Crystal record: BeMg3TeS3 (Amm2)

BeMg3TeS3 was modelled from BeHg3Te4 (Amm2; itself made from HgTe by substitution) by replacing 75% of the Te by S in an ordered pattern, then replacing Hg by Mg.

Method
Structure relaxed by HSE06 in the program VASP. Relaxed separately: r2SCAN (VASP) and the machine-learned potential PET-OMAD-S+D3(BJ).

Computing times, on virtual CPUs of a shared Intel Xeon server
Method | k-points | One run
HSE06 (VASP) | 3×2×2 | 1.9 min on 1 CPU
r2SCAN (VASP) | 6×4×4 | 3.3 min on 1 CPU
PBEsol0 (VASP) | 4×2×2 | 2 min on 1 CPU
HSE06+BSE (VASP) | 8×5×5 | 25 min on 16 CPUs
PET-OMAD-S+D3(BJ) | n/a | under 1 s on 1 CPU
One run is the wall time to compute the 8-atom cell from scratch, at fixed geometry with those k-points, plus any analysis of its bands, orbitals and charges, which differs between methods. Semilocal runs correct the energies, forces and stresses of HSE06 (VASP) for a coarse k-mesh, and a single run's time leaves them out. The time of a method with +BSE in its name includes its semilocal bands and screening, but not the run whose gap it borrows.

Spin-orbit coupling is left out of the properties listed below, though the crystal holds Te. The formation energy's elemental references include the S8 molecule. Optical values are for the mean permittivity over polarisations, from direct transitions, broadened by 0.1 eV or more, and lack excitons, local fields and phonons. They have a k-mesh of their own (10×8×8), which can leave them a few per cent off. For HSE06 they come from its own bands, often on a coarser mesh. The onset of absorption is not the band gap. In tests on known crystals, it was typically 23% too low in PBEsol and 8% too low in r2SCAN, but 9% too high with the hybrid HSE06. The HSE06 k-mesh is coarse, which can put its gap about 0.1 eV off.

Structure
The crystal is orthorhombic (Amm2). Its primitive cell in JSON:
{"lattice_angstrom": [[4.017, 0.0, 0.0], [0.0, 3.9711, 5.6852], [0.0, -3.9711, 5.6852]], "species": ["Be", "S", "S", "S", "Te", "Mg", "Mg", "Mg"], "fractional": [[0.5, 0.0164, 0.0164], [0.5, 0.8875, 0.3443], [0.0, 0.3798, 0.3798], [0.5, 0.3443, 0.8875], [0.0, 0.8905, 0.8905], [0.0, 0.4701, 0.0107], [0.5, 0.5007, 0.5007], [0.0, 0.0107, 0.4701]]}

Properties
Method | Band gap (eV) | Formation energy (eV/atom) | Volume per atom (Å³) | Onset of strong absorption (10 per μm), in eV
HSE06 | 3.06 | −1.261 | 22.67 | 4.71
r2SCAN | 2.66 | −1.333 | 22.74 | 4.27
PET-OMAD-S+D3(BJ) | n/a | −1.181 | 21.81 | n/a

In HSE06 the gap is direct; the valence edge is mainly Te p; the conduction edge is mainly S s and Mg s. Excitons were added by the Bethe-Salpeter equation (HSE06+BSE, in VASP), on r2SCAN bands moved rigidly to the gap of HSE06. The equation's k-mesh and limited bands can put its refractive index 5% off, or 10% near the absorption edge. HSE06's gap is often 1 to 3 eV too narrow in a wide-gap crystal, and about 1 eV in a thin film, which puts the excitons too low by as much, and an index up to 15% too high. In HSE06+BSE, the mean refractive index at 589 nm is 2.42.

Stability
At 0 K, PBEsol in the program VASP finds no imaginary vibration at the zone centre.